Relaxed structures from a DFT study of interstitial Pd in SiO2 (P3221)

They can include metastable forms and reference structures, such as a clean host or a free molecule. Learned potentials proposed many of the starting structures, and made any amorphous part.

A periodic cell (O108PdSi54, charge -2), relaxed in r2SCAN:
163
Lattice="7.3794 -4.2605 -10.8317 0 8.521 -10.8317 7.3794 4.2605 10.8317" pbc="T T T"
O 8.534 5.433 -17.48
O 5.7 3.671 -16.869
Si 6.257 2.307 -16.225
O 10.477 6.024 -16.208
O 7.71 2.507 -15.571
O 7.638 5.819 -15.228
Si 11.046 6.292 -14.558
Si 6.28 6.224 -14.531
Si 8.702 1.992 -14.402
O 10.664 4.783 -13.887
O 8.135 0.601 -13.796
O 5.652 4.905 -13.82
O 6.344 7.371 -13.373
O 8.777 3.079 -13.216
O 11.621 6.971 -12.926
Si 9.754 4.278 -12.688
Si 7.234 -0.019 -12.613
Si 4.759 4.287 -12.642
O 6.305 1.13 -11.962
O 3.819 5.403 -11.959
O 8.802 5.383 -11.977
O 8.199 -0.615 -11.461
O 5.709 3.648 -11.498
O 10.67 3.653 -11.49
O 3.221 7.893 -11.453
O 8.138 7.921 -11.467
O 13.33 8.053 -11.362
Si 8.718 6.536 -10.862
Si 6.25 2.285 -10.832
Si 3.783 6.53 -10.802
O 7.703 2.555 -10.193
O 5.269 6.778 -10.225
O 10.146 6.835 -10.175
O 7.68 -2.512 -9.691
O 5.249 1.797 -9.656
O 10.163 1.783 -9.675
O 7.715 6.033 -9.679
O 12.635 6.096 -9.673
O 2.849 6.028 -9.588
Si 6.221 -2.271 -9.052
Si 3.785 2.028 -9.028
Si 8.702 2.013 -9.036
Si 1.378 6.281 -8.958
Si 6.258 6.28 -9.044
Si 11.167 6.302 -9.049
O 8.141 0.632 -8.446
O 5.712 4.904 -8.395
O 10.629 4.903 -8.443
O 13.062 9.14 -8.398
O 8.178 9.15 -8.361
O 3.253 9.181 -8.275
O 6.255 -1.111 -7.935
O 8.798 3.117 -7.855
O 3.815 3.157 -7.884
O 1.378 7.427 -7.855
O 6.308 7.393 -7.876
O 11.222 7.37 -7.833
Si 7.266 -0.046 -7.251
Si 9.732 4.285 -7.25
Si 4.761 4.289 -7.241
Si 7.218 8.546 -7.209
Si 12.155 8.533 -7.214
Si 2.234 8.622 -7.116
O 6.315 1.114 -6.61
O 3.829 5.394 -6.561
O 8.781 5.412 -6.589
O 13.706 5.449 -6.56
O 6.287 9.679 -6.57
O 11.2 9.673 -6.589
O 11.203 1.183 -6.505
O 8.229 -0.66 -6.158
O 3.209 -0.618 -6.076
O 5.676 3.625 -6.097
O 10.719 3.712 -6.105
O 8.159 7.907 -6.056
O 0.758 3.631 -6.007
O 3.117 7.803 -6.032
Si 6.211 2.243 -5.475
Si 3.769 -1.987 -5.425
Si 1.287 2.238 -5.398
Si 11.157 2.335 -5.378
Si 3.728 6.503 -5.382
Si 8.687 6.527 -5.421
Si 8.877 -1.987 -5.33
O 7.657 2.589 -4.86
O 5.22 -1.729 -4.799
O 2.76 2.454 -4.78
O 5.204 6.744 -4.76
O 10.144 6.764 -4.771
O 12.616 2.513 -4.719
O 5.231 1.749 -4.284
O 7.677 6.026 -4.264
O 10.155 10.289 -4.254
O 10.103 2.041 -4.189
O 2.774 5.937 -4.202
O 12.62 6.062 -4.237
O 5.293 10.344 -4.167
Si 3.78 1.978 -3.621
Si 13.601 1.953 -3.561
Si 8.603 2.202 -3.626
Si 6.223 6.275 -3.601
Si 11.157 6.29 -3.605
Si 8.679 10.534 -3.646
Pd 9.527 -0.607 -3.5
O 3.276 0.599 -2.958
O 13.085 0.566 -2.953
O 8.166 9.148 -3
O 7.984 0.923 -2.864
O 5.728 4.885 -2.944
O 10.661 4.91 -2.942
O 3.846 3.116 -2.477
O 8.611 3.345 -2.5
O 8.756 11.643 -2.467
O 13.685 3.075 -2.394
O 6.319 7.387 -2.432
O 11.189 7.404 -2.439
Si 2.313 -0.009 -1.807
Si 7.18 -0.005 -1.797
Si 4.781 4.245 -1.802
Si 9.688 4.307 -1.803
Si 7.241 8.56 -1.811
Si 12.26 -0.153 -1.737
O 11.242 1.001 -1.158
O 1.391 1.157 -1.19
O 6.147 1.017 -1.072
O 3.857 5.384 -1.142
O 8.8 5.449 -1.11
O 6.364 9.702 -1.125
O 10.591 3.531 -0.719
O 8.197 7.942 -0.653
O 5.696 3.58 -0.649
Si 11.153 2.166 -0.053
Si 1.322 2.247 0.003
Si 6.181 2.198 0.03
Si 3.789 6.54 -0.009
Si 8.708 6.582 0.025
Si 6.309 10.838 0.019
O 7.68 2.428 0.59
O 2.783 2.452 0.644
O 12.597 2.468 0.597
O 5.252 6.77 0.636
O 10.18 6.796 0.636
O 7.78 10.955 0.666
O 10.147 1.725 1.139
O 7.711 6.086 1.198
O 5.229 1.786 1.26
Si 8.691 1.983 1.771
Si 6.238 6.31 1.828
Si 3.748 2.019 1.877
O 10.63 4.914 2.45
O 5.706 4.955 2.503
O 8.254 9.144 2.521
O 3.795 3.244 2.918
O 8.754 3.153 2.887
O 6.297 7.454 2.966
Si 4.751 4.304 3.648
Si 9.673 4.273 3.587
Si 7.258 8.556 3.643
O 8.727 5.407 4.24
O 5.72 3.658 4.755
Si 6.197 2.274 5.448
O 7.719 2.516 5.995
O 7.682 5.992 6.607

A periodic cell (O108PdSi54, charge -1, atomic moments summing to 0.7 μB), relaxed in r2SCAN:
163
Lattice="7.3794 -4.2605 -10.8317 0 8.521 -10.8317 7.3794 4.2605 10.8317" pbc="T T T"
O 8.752 5.417 -17.428
O 5.694 3.669 -16.925
Si 6.283 2.328 -16.232
O 7.743 2.706 -15.689
O 7.713 6.005 -15.067
Si 11.146 6.24 -14.462
Si 8.557 1.928 -14.443
Si 6.246 6.214 -14.437
O 7.459 0.713 -14.285
O 5.714 4.849 -13.776
O 10.609 4.853 -13.847
O 8.632 3.168 -13.349
O 11.218 7.341 -13.281
O 6.305 7.352 -13.287
Si 7.243 0.029 -12.693
Si 9.647 4.219 -12.702
Si 4.773 4.251 -12.603
O 6.205 1.146 -12.031
O 3.847 5.428 -11.994
O 8.779 5.389 -12.002
O 10.623 3.588 -11.567
O 8.195 7.88 -11.491
O 13.11 7.882 -11.513
O 5.687 3.647 -11.421
O 3.207 7.911 -11.43
O 7.707 -0.742 -11.151
Si 6.224 2.221 -10.852
Si 8.537 -2.043 -10.752
Si 3.769 6.529 -10.818
Si 8.713 6.501 -10.842
O 7.684 2.471 -10.196
O 10.168 6.742 -10.191
O 5.231 6.77 -10.181
O 10.178 1.776 -9.669
O 2.784 6.001 -9.651
O 7.699 6.017 -9.678
O 7.666 -2.764 -9.575
O 5.243 1.755 -9.643
O 12.63 6.064 -9.632
Si 6.211 -2.326 -9.023
Si 3.784 1.997 -9.025
Si 8.697 1.984 -9.045
Si 1.315 6.249 -9.032
Si 11.153 6.24 -9.014
Si 6.245 6.261 -9.028
O 8.211 0.606 -8.363
O 10.647 4.824 -8.424
O 5.729 4.89 -8.36
O 12.914 9.125 -8.413
O 3.248 9.155 -8.381
O 8.262 9.104 -8.328
O 6.332 -1.19 -7.877
O 3.83 3.13 -7.874
O 8.752 3.114 -7.877
O 1.38 7.379 -7.883
O 6.321 7.396 -7.878
O 11.143 7.317 -7.808
Si 7.239 -0.023 -7.238
Si 4.767 4.264 -7.22
Si 9.698 4.253 -7.242
Si 2.304 8.523 -7.225
Si 7.251 8.528 -7.212
Si 12.067 8.495 -7.201
O 6.285 1.125 -6.617
O 11.223 1.173 -6.592
O 3.836 5.413 -6.594
O 8.796 5.445 -6.631
O 6.321 9.7 -6.615
O 13.726 5.422 -6.535
O 11.12 9.62 -6.532
O 5.679 3.617 -6.05
O 0.895 3.664 -6.061
O 3.256 7.912 -6.073
O 3.302 -0.626 -6.044
O 8.143 -0.62 -6.036
O 10.608 3.652 -6.05
O 8.135 7.915 -6.015
Si 3.767 -2.021 -5.388
Si 8.69 -2.005 -5.417
Si 6.219 2.228 -5.437
Si 1.348 2.289 -5.36
Si 11.157 2.275 -5.41
Si 3.705 6.51 -5.409
Si 8.7 6.526 -5.432
O 5.247 -1.829 -4.783
O 10.155 -1.75 -4.793
O 7.681 2.474 -4.8
O 12.603 2.517 -4.76
O 5.17 6.744 -4.752
O 2.788 2.537 -4.665
O 10.125 6.796 -4.746
O 5.234 1.691 -4.271
O 10.143 1.742 -4.267
O 2.663 5.991 -4.308
O 7.676 5.994 -4.308
O 12.585 6.139 -4.281
O 5.228 10.28 -4.282
O 10.145 10.328 -4.196
Si 3.816 1.972 -3.556
Si 8.687 1.99 -3.63
Si 13.604 2.011 -3.584
Si 6.234 6.251 -3.65
Si 11.155 6.294 -3.601
Si 8.67 10.551 -3.589
O 8.156 0.619 -2.97
O 13.066 0.58 -3.029
O 5.788 4.831 -3.036
O 10.639 4.893 -2.982
O 8.137 9.164 -2.967
O 3.246 0.605 -2.925
O 8.757 3.124 -2.482
O 6.327 7.346 -2.462
O 13.654 3.031 -2.36
O 11.187 7.387 -2.406
O 8.716 11.661 -2.417
O 4.045 3.036 -2.35
Si 2.278 0.02 -1.766
Si 7.24 -0.029 -1.809
Si 12.16 -0.02 -1.837
Si 4.988 4.224 -1.79
Si 9.702 4.259 -1.829
Si 7.227 8.51 -1.803
Pd 2.059 4.693 -1.695
O 11.222 1.111 -1.171
O 1.347 1.173 -1.152
O 8.764 5.393 -1.163
O 6.298 1.083 -1.127
O 4.154 5.4 -1.058
O 6.264 9.62 -1.138
O 5.96 3.636 -0.663
O 10.625 3.614 -0.674
O 8.185 7.9 -0.654
Si 6.277 2.216 0.023
Si 11.181 2.248 -0.02
Si 8.697 6.516 -0.004
Si 3.826 6.565 0.029
Si 6.236 10.775 -0.001
O 12.628 2.482 0.63
O 10.152 6.746 0.644
O 7.711 10.993 0.609
O 7.712 2.4 0.709
O 2.641 2.522 0.684
O 5.229 6.929 0.74
O 5.159 1.822 1.112
O 10.196 1.763 1.178
O 7.674 6.042 1.155
Si 3.708 2.031 1.789
Si 6.24 6.311 1.843
Si 8.755 1.971 1.854
O 5.683 4.906 2.412
O 8.161 9.134 2.442
O 10.638 4.88 2.46
O 3.82 3.142 2.959
O 8.795 3.113 3.001
O 6.354 7.356 3.065
Si 4.764 4.284 3.59
Si 9.73 4.263 3.644
Si 7.279 8.538 3.663
O 8.831 5.412 4.319
O 5.709 3.662 4.745
Si 6.231 2.284 5.396
O 7.686 2.518 6.054
O 7.677 6.033 6.576

A periodic cell (O108PdSi54, charge -1, atomic moments summing to 0.7 μB), relaxed in r2SCAN:
163
Lattice="7.3794 -4.2605 -10.8317 0 8.521 -10.8317 7.3794 4.2605 10.8317" pbc="T T T"
O 8.691 5.354 -17.421
O 5.719 3.63 -16.898
Si 6.234 2.246 -16.26
O 7.68 2.482 -15.595
O 7.694 6.013 -15.075
Si 11.109 6.255 -14.48
Si 8.678 1.96 -14.434
Si 6.23 6.24 -14.441
O 8.156 0.584 -13.797
O 5.722 4.85 -13.801
O 10.612 4.87 -13.816
O 8.756 3.094 -13.282
O 6.291 7.354 -13.272
O 11.111 7.406 -13.343
Si 7.241 -0.038 -12.605
Si 9.692 4.238 -12.646
Si 4.762 4.253 -12.645
O 6.279 1.147 -12.038
O 3.829 5.415 -12.035
O 8.766 5.388 -11.998
O 5.673 3.632 -11.464
O 10.632 3.611 -11.49
O 12.916 7.66 -11.475
O 3.283 7.947 -11.523
O 8.166 7.898 -11.493
O 8.137 -0.59 -11.41
Si 6.224 2.241 -10.854
Si 3.752 6.556 -10.886
Si 8.675 6.514 -10.844
O 7.684 2.5 -10.215
O 5.207 6.758 -10.212
O 10.121 6.756 -10.172
O 5.237 1.736 -9.674
O 10.133 1.747 -9.667
O 2.742 6.025 -9.735
O 7.663 6.012 -9.691
O 12.519 5.824 -9.646
O 7.838 -1.971 -9.27
Si 6.204 6.256 -9.052
Si 3.79 1.976 -9.013
Si 8.661 1.965 -9.04
Si 1.309 6.177 -9.028
Si 11.102 6.227 -9.003
Si 6.283 -2.126 -8.934
O 8.105 0.617 -8.385
O 5.689 4.872 -8.407
O 3.239 9.127 -8.381
O 8.178 9.123 -8.366
O 10.555 4.872 -8.348
O 13.155 9.217 -8.342
O 8.731 3.073 -7.858
O 1.341 7.346 -7.912
O 6.284 7.371 -7.883
O 11.278 7.39 -7.905
O 3.876 3.077 -7.831
O 6.059 -1.031 -7.735
Si 2.268 8.504 -7.259
Si 7.163 0.025 -7.214
Si 9.655 4.205 -7.194
Si 4.776 4.266 -7.22
Si 7.22 8.505 -7.222
Si 12.194 8.545 -7.238
O 11.209 1.115 -6.572
O 6.337 1.258 -6.589
O 8.718 5.35 -6.566
O 3.809 5.405 -6.616
O 13.71 5.393 -6.598
O 6.287 9.637 -6.56
O 11.213 9.641 -6.578
O 3.239 -0.638 -6.058
O 8.108 -0.636 -6.071
O 3.188 7.879 -6.073
O 8.146 7.86 -6.062
O 0.764 3.6 -5.974
O 10.617 3.602 -6.041
O 5.732 3.735 -6.03
Si 8.652 -2.021 -5.454
Si 3.771 -2.016 -5.417
Si 1.317 2.208 -5.367
Si 11.156 2.221 -5.397
Si 6.279 2.346 -5.411
Si 3.735 6.507 -5.433
Si 8.67 6.48 -5.42
O 5.231 -1.792 -4.776
O 10.133 -1.802 -4.848
O 7.747 2.571 -4.776
O 5.199 6.732 -4.786
O 10.124 6.722 -4.773
O 2.781 2.434 -4.739
O 12.614 2.436 -4.749
O 5.301 1.808 -4.261
O 2.753 5.988 -4.261
O 7.665 5.952 -4.277
O 12.589 5.995 -4.287
O 10.143 10.249 -4.264
O 10.16 1.726 -4.222
O 5.214 10.292 -4.24
Si 3.829 1.924 -3.607
Si 13.619 1.942 -3.571
Si 8.697 1.997 -3.602
Si 6.211 6.197 -3.641
Si 11.145 6.234 -3.618
Si 8.704 10.558 -3.602
O 3.459 0.446 -3.086
O 8.126 0.619 -2.993
O 5.701 4.83 -2.974
O 10.634 4.854 -2.96
O 13.082 0.562 -2.915
O 8.165 9.188 -2.93
O 6.345 7.307 -2.487
O 11.212 7.366 -2.466
O 8.798 11.729 -2.505
O 3.91 3.044 -2.446
O 8.778 3.087 -2.412
O 13.676 3.091 -2.445
Si 2.386 0.112 -1.875
Si 12.1 -0.059 -1.794
Si 7.211 -0.005 -1.814
Si 4.781 4.209 -1.792
Si 9.721 4.23 -1.781
Si 7.244 8.459 -1.832
O 1.804 1.589 -1.6
O 6.286 1.135 -1.156
O 3.848 5.371 -1.167
O 6.184 9.486 -1.192
O 11.243 1.104 -1.091
O 8.788 5.372 -1.135
O 8.188 7.871 -0.66
O 5.735 3.642 -0.612
O 10.666 3.615 -0.629
Pd 0.265 0.218 -0.001
Si 1.284 2.191 -0.011
Si 6.229 2.243 0.024
Si 3.762 6.486 -0.002
Si 8.708 6.503 0.015
Si 6.105 10.55 -0.001
Si 11.202 2.252 0.051
O 2.809 2.506 0.593
O 7.709 2.458 0.637
O 12.649 2.527 0.682
O 5.218 6.736 0.652
O 10.158 6.762 0.667
O 7.573 10.713 0.655
O 5.247 1.745 1.202
O 10.178 1.764 1.207
O 7.689 6.013 1.168
Si 3.742 1.991 1.775
Si 8.703 1.984 1.817
Si 6.229 6.242 1.813
O 10.62 4.857 2.44
O 5.706 4.863 2.456
O 8.28 9.053 2.528
O 3.83 3.092 2.97
O 8.738 3.112 2.974
O 6.317 7.362 2.976
Si 4.761 4.231 3.606
Si 9.689 4.247 3.613
Si 7.268 8.477 3.651
O 8.764 5.4 4.25
O 5.706 3.627 4.771
Si 6.226 2.25 5.423
O 7.686 2.484 6.054
O 7.674 5.924 6.585

A periodic cell (O48PdSi24, charge -1, atomic moments summing to 0.7 μB), relaxed in r2SCAN:
73
Lattice="-4.9196 -8.521 0 -9.8392 0 0 0 0 -10.8317" pbc="T T T"
Si -10.911 -2.053 -10.807
Si -6.027 -1.95 -10.701
O -11.932 -5.932 -10.313
O -6.896 -5.884 -10.286
O -4.407 -2.294 -10.289
O -9.436 -1.794 -10.218
Pd -9.909 -8.51 -9.79
O -4.54 -6.679 -9.626
O -9.37 -6.129 -9.585
O -1.951 -2.639 -9.58
O -7.012 -2.541 -9.515
Si -10.971 -6.559 -9.111
Si -6.018 -6.443 -9.048
Si -3.449 -2.478 -9.007
Si -8.507 -2.281 -8.972
O -6.633 -7.827 -8.467
O -12.003 -7.643 -8.363
O -9.091 -3.632 -8.324
O -3.931 -3.783 -8.203
O -3.47 -1.232 -7.953
O -10.984 -5.46 -7.853
O -5.999 -5.368 -7.836
O -8.578 -1.169 -7.795
Si -2.617 -0.007 -7.321
Si -12.635 -8.474 -7.178
Si -10.05 -4.328 -7.226
Si -5.036 -4.277 -7.139
O -8.498 -7.436 -6.624
O -5.924 -3.05 -6.587
O -11.016 -3.212 -6.542
O -13.616 -7.493 -6.346
O -1.685 -0.633 -6.165
O -9.084 -4.938 -6.061
O -6.604 -0.544 -6.141
O -4.243 -4.922 -5.894
Si -1.208 -2.006 -5.475
Si -6.07 -1.902 -5.458
Si -8.561 -6.328 -5.442
Si -3.689 -6.299 -5.274
O -9.563 -1.723 -4.928
O -7.102 -6.128 -4.771
O -12.023 -6.068 -4.744
O -4.646 -1.629 -4.749
O -9.562 -6.842 -4.276
O -7.104 -2.408 -4.321
O -2.199 -2.393 -4.247
O -4.625 -6.72 -4.034
Si -8.59 -2.189 -3.736
Si -10.999 -6.562 -3.595
Si -3.658 -2.167 -3.581
Si -6.131 -6.487 -3.519
O -9.141 -3.583 -3.155
O -4.217 -3.543 -2.956
O -11.541 -7.916 -2.917
O -6.602 -7.859 -2.824
O -8.631 -1.048 -2.602
O -10.872 -5.412 -2.466
O -6.137 -5.278 -2.456
O -3.578 -1.07 -2.393
Si -9.942 -4.217 -1.91
Si -5.148 -4.181 -1.777
Si -7.656 -0.017 -1.828
Si -7.545 -8.499 -1.683
O -13.465 -7.372 -1.163
O -10.876 -3.111 -1.198
O -6.074 -3.072 -1.099
O -8.437 -7.316 -1.035
O -8.831 -4.743 -0.877
O -4.158 -4.883 -0.715
O -6.873 -0.792 -0.689
O -1.716 -0.678 -0.54
Si -13.419 -6.219 -0.024
Si -8.4 -6.034 -0.023

A periodic cell (O48PdSi24, charge +1, atomic moments summing to 1 μB), relaxed in r2SCAN:
73
Lattice="-4.9196 -8.521 0 -9.8392 0 0 0 0 -10.8317" pbc="T T T"
Si -13.48 -6.367 -10.786
Si -10.959 -1.962 -10.824
O -6.961 -5.994 -10.291
O -4.57 -1.873 -10.32
O -12.007 -6.095 -10.193
O -9.479 -1.73 -10.203
O -9.426 -6.548 -9.771
O -7.01 -2.625 -9.745
O -4.61 -6.893 -9.584
O -2.103 -2.394 -9.609
Si -10.87 -6.403 -9.1
Si -3.624 -2.281 -9.08
Si -8.416 -2.228 -9.1
Si -6.088 -6.519 -9.046
O -6.763 -7.858 -8.37
O -11.121 -7.817 -8.368
O -4.095 -3.67 -8.413
O -9.001 -3.432 -8.22
O -8.135 -0.942 -8.104
O -10.889 -5.245 -7.979
O -5.999 -5.41 -7.883
O -3.727 -1.125 -7.934
Si -7.804 -8.471 -7.256
Si -12.11 -8.401 -7.273
Si -5.051 -4.265 -7.252
Si -10.013 -4.159 -7.19
Pd -9.963 -0.537 -7.178
O -13.104 -7.279 -6.658
O -8.681 -7.312 -6.604
O -5.984 -3.109 -6.629
O -11.061 -3.105 -6.541
O -4.136 -4.874 -6.068
O -6.456 -0.607 -6.059
O -9.134 -4.818 -6.008
O -1.962 -0.613 -6.035
Si -13.401 -6.235 -5.435
Si -8.616 -6.217 -5.397
Si -6.081 -2.044 -5.422
Si -1.319 -2.002 -5.366
O -7.106 -6.085 -4.848
O -9.667 -1.642 -4.83
O -12.017 -5.941 -4.678
O -4.678 -1.871 -4.667
O -4.647 -6.884 -4.423
O -7.218 -2.517 -4.387
O -9.564 -6.727 -4.199
O -2.208 -2.511 -4.155
Si -6.082 -6.627 -3.713
Si -8.641 -2.236 -3.697
Si -11.02 -6.514 -3.538
Si -3.668 -2.333 -3.499
O -6.624 -8.013 -3.079
O -9.253 -3.609 -3.126
O -11.564 -7.922 -2.976
O -4.077 -3.767 -2.902
O -5.971 -5.536 -2.527
O -8.502 -1.183 -2.487
O -3.594 -1.194 -2.356
O -10.936 -5.454 -2.321
Si -5.083 -4.4 -1.808
Si -10.002 -4.233 -1.836
Si -7.558 -0.059 -1.819
Si -2.606 -0.023 -1.837
O -6.035 -3.217 -1.262
O -8.405 -7.331 -1.24
O -13.419 -7.471 -1.128
O -10.92 -3.129 -1.105
O -8.882 -4.766 -0.793
O -6.6 -0.705 -0.689
O -1.638 -0.592 -0.666
O -4.235 -5.003 -0.574
Si -8.419 -6.16 -0.132
Si -6.043 -2.097 -0.104

A periodic cell (O48PdSi24, charge +1, atomic moments summing to 1 μB), relaxed in r2SCAN:
73
Lattice="-4.9196 -8.521 0 -9.8392 0 0 0 0 -10.8317" pbc="T T T"
Si -8.523 -6.141 -10.752
Si -6.169 -2.043 -10.755
O -9.56 -1.681 -10.378
O -12.019 -6.048 -10.243
O -4.728 -1.819 -10.087
O -7.089 -5.891 -10.031
O -4.637 -6.889 -9.852
O -2.164 -2.358 -9.781
O -9.551 -6.694 -9.626
O -7.215 -2.539 -9.584
Si -11.055 -6.56 -9.06
Si -8.737 -2.171 -9.11
Si -5.988 -6.568 -9.048
Si -3.58 -2.233 -9.038
O -11.566 -7.965 -8.453
O -9.426 -3.561 -8.486
O -6.579 -7.919 -8.408
O -3.895 -3.681 -8.393
O -8.675 -1.052 -7.953
O -11.102 -5.474 -7.842
O -5.636 -5.539 -7.832
O -3.531 -1.144 -7.849
Pd -7.497 -3.776 -7.487
Si -7.579 -0.059 -7.285
Si -7.507 -8.515 -7.227
Si -4.704 -4.376 -7.204
Si -10.25 -4.274 -7.228
O -8.442 -7.349 -6.61
O -13.326 -7.443 -6.519
O -5.701 -3.277 -6.497
O -11.11 -3.154 -6.489
O -9.118 -4.862 -6.175
O -6.623 -0.83 -6.238
O -1.647 -0.597 -6.06
O -3.793 -4.903 -6.013
Si -8.504 -6.222 -5.462
Si -5.999 -2.059 -5.425
Si -1.188 -1.975 -5.364
Si -13.327 -6.34 -5.346
O -7.023 -5.881 -4.915
O -9.513 -1.848 -4.825
O -4.597 -1.663 -4.766
O -11.884 -6.187 -4.679
O -4.61 -6.72 -4.26
O -7.045 -2.61 -4.33
O -9.407 -6.707 -4.226
O -2.156 -2.368 -4.137
Si -6.089 -6.427 -3.692
Si -8.492 -2.318 -3.658
Si -10.853 -6.597 -3.516
Si -3.64 -2.144 -3.547
O -6.716 -7.787 -3.096
O -9.018 -3.674 -2.965
O -11.287 -8.015 -2.887
O -4.194 -3.519 -2.925
O -8.378 -1.153 -2.551
O -6.039 -5.338 -2.504
O -10.839 -5.464 -2.37
O -3.649 -0.997 -2.412
Si -7.576 -8.372 -1.862
Si -9.971 -4.237 -1.783
Si -5.115 -4.222 -1.801
Si -7.467 -0.04 -1.828
O -13.32 -7.344 -1.331
O -10.97 -3.073 -1.274
O -8.416 -7.211 -1.127
O -6.092 -3.152 -1.086
O -1.657 -0.507 -0.78
O -4.161 -4.882 -0.678
O -9.064 -4.747 -0.536
O -6.708 -0.661 -0.54
Si -1.197 -1.909 -0.159
Si -13.449 -6.288 -0.118

A periodic cell (O48PdSi24, charge +1, atomic moments summing to 1 μB), relaxed in r2SCAN:
73
Lattice="-4.9196 -8.521 0 -9.8392 0 0 0 0 -10.8317" pbc="T T T"
Si -8.513 -6.312 -10.757
Si -6.065 -1.909 -10.733
O -11.975 -6.167 -10.275
O -9.497 -1.709 -10.16
O -4.581 -1.625 -10.173
O -7.069 -6.081 -10.088
O -9.521 -6.932 -9.655
O -2.13 -2.464 -9.704
O -4.591 -6.814 -9.638
O -7.041 -2.334 -9.519
Si -10.992 -6.619 -9.077
Si -3.583 -2.229 -9.053
Si -6.03 -6.57 -8.954
Si -8.543 -2.19 -8.948
O -4.171 -3.633 -8.516
O -9.047 -3.605 -8.361
O -11.557 -7.941 -8.346
O -6.519 -7.949 -8.274
O -10.92 -5.445 -7.975
O -5.936 -5.435 -7.802
O -3.482 -1.21 -7.802
O -8.569 -1.091 -7.747
Si -10 -4.329 -7.283
Si -5.04 -4.202 -7.285
Si -12.485 -8.493 -7.156
Si -2.55 -0.077 -7.145
O -11.012 -3.265 -6.611
O -5.975 -3.057 -6.641
O -8.403 -7.477 -6.469
O -13.363 -7.28 -6.484
O -9.091 -4.962 -6.111
O -4.016 -4.697 -6.12
O -1.614 -0.764 -5.992
O -6.661 -0.612 -5.975
Si -8.542 -6.288 -5.393
Si -3.521 -6.038 -5.419
Si -11.051 -2.221 -5.407
Si -6.054 -2.005 -5.421
O -7.097 -5.921 -4.763
O -4.606 -1.747 -4.764
O -11.922 -5.896 -4.733
O -9.539 -2.112 -4.739
Pd -9.405 -0.003 -4.487
O -7.016 -2.625 -4.264
O -9.521 -6.766 -4.197
O -4.6 -6.416 -4.215
O -2.197 -2.643 -4.218
Si -10.977 -6.508 -3.558
Si -6.123 -6.327 -3.561
Si -8.441 -2.489 -3.552
Si -3.629 -2.249 -3.577
O -11.595 -7.897 -3.005
O -6.513 -7.785 -2.968
O -4.206 -3.567 -2.866
O -8.921 -3.834 -2.846
O -8.43 -1.249 -2.485
O -3.46 -1.072 -2.492
O -6.108 -5.275 -2.364
O -10.905 -5.452 -2.34
Si -7.459 -8.462 -1.817
Si -7.559 -0.031 -1.816
Si -9.957 -4.322 -1.689
Si -5.103 -4.206 -1.689
O -13.486 -7.449 -1.205
O -8.398 -7.321 -1.184
O -10.84 -3.078 -1.174
O -6.03 -3.101 -0.988
O -1.601 -0.574 -0.669
O -4.142 -4.927 -0.617
O -6.607 -0.584 -0.645
O -9.097 -4.906 -0.458
Si -13.473 -6.335 -0.017
Si -10.938 -1.959 -0.008

A periodic cell (O48PdSi24, charge +2, net moment 2 μB), relaxed in HSE06:
73
Lattice="-4.9196 -8.521 0 -9.8392 0 0 0 0 -10.8317" pbc="T T T"
Si -3.629 -6.237 -10.816
O -7.044 -5.917 -10.179
O -4.694 -2.075 -10.175
O -9.552 -1.773 -10.189
O -12.071 -5.819 -10.117
Pd -9.806 -8.494 -10.038
O -4.625 -6.747 -9.663
O -9.595 -6.434 -9.675
O -7.174 -2.729 -9.739
O -2.146 -2.589 -9.689
Si -6.062 -6.474 -9.007
Si -11.084 -6.248 -8.951
Si -3.562 -2.416 -8.99
Si -8.563 -2.288 -9.032
O -11.386 -7.79 -8.464
O -6.65 -7.858 -8.436
O -9.136 -3.587 -8.297
O -4.002 -3.717 -8.206
O -3.613 -1.042 -8.101
O -8.3 -1.094 -7.996
O -5.992 -5.38 -7.836
O -11.025 -5.27 -7.716
Si -12.351 -8.477 -7.287
Si -7.591 -8.476 -7.283
Si -5.054 -4.299 -7.105
Si -10.018 -4.169 -7.082
O -8.579 -7.352 -6.695
O -13.302 -7.339 -6.685
O -5.959 -3.089 -6.569
O -10.934 -3.037 -6.431
O -6.48 -0.564 -6.154
O -1.804 -0.591 -6.1
O -9.068 -4.866 -5.999
O -4.213 -4.958 -5.909
Si -8.573 -6.297 -5.457
Si -13.481 -6.372 -5.394
Si -6.048 -1.945 -5.435
Si -1.188 -1.868 -5.33
O -7.083 -6.142 -4.877
O -4.612 -1.706 -4.753
O -12.057 -6.151 -4.689
O -9.57 -1.529 -4.731
O -4.675 -7.018 -4.329
O -9.542 -6.822 -4.282
O -7.116 -2.384 -4.318
O -2.148 -2.33 -4.125
Si -6.111 -6.646 -3.702
Si -10.972 -6.582 -3.59
Si -8.554 -2.16 -3.644
Si -3.65 -2.212 -3.567
O -9.133 -3.566 -3.119
O -4.131 -3.646 -3.018
O -11.387 -7.962 -2.854
O -6.756 -7.914 -2.937
O -5.963 -5.505 -2.58
O -10.878 -5.436 -2.458
O -8.392 -1.179 -2.356
O -3.682 -1.158 -2.323
Si -5.068 -4.357 -1.934
Si -9.974 -4.226 -1.925
Si -2.67 -0.05 -1.749
Si -7.441 -0.05 -1.743
O -6.099 -3.277 -1.297
O -10.909 -3.154 -1.181
O -13.222 -7.436 -1.024
O -8.536 -7.498 -0.889
O -8.907 -4.811 -0.838
O -4.179 -4.927 -0.719
O -6.477 -0.756 -0.562
O -1.712 -0.667 -0.617
Si -6.173 -2.305 -0.06
Si -8.467 -6.087 -0.024
Si -10.986 -2.051 -0.018
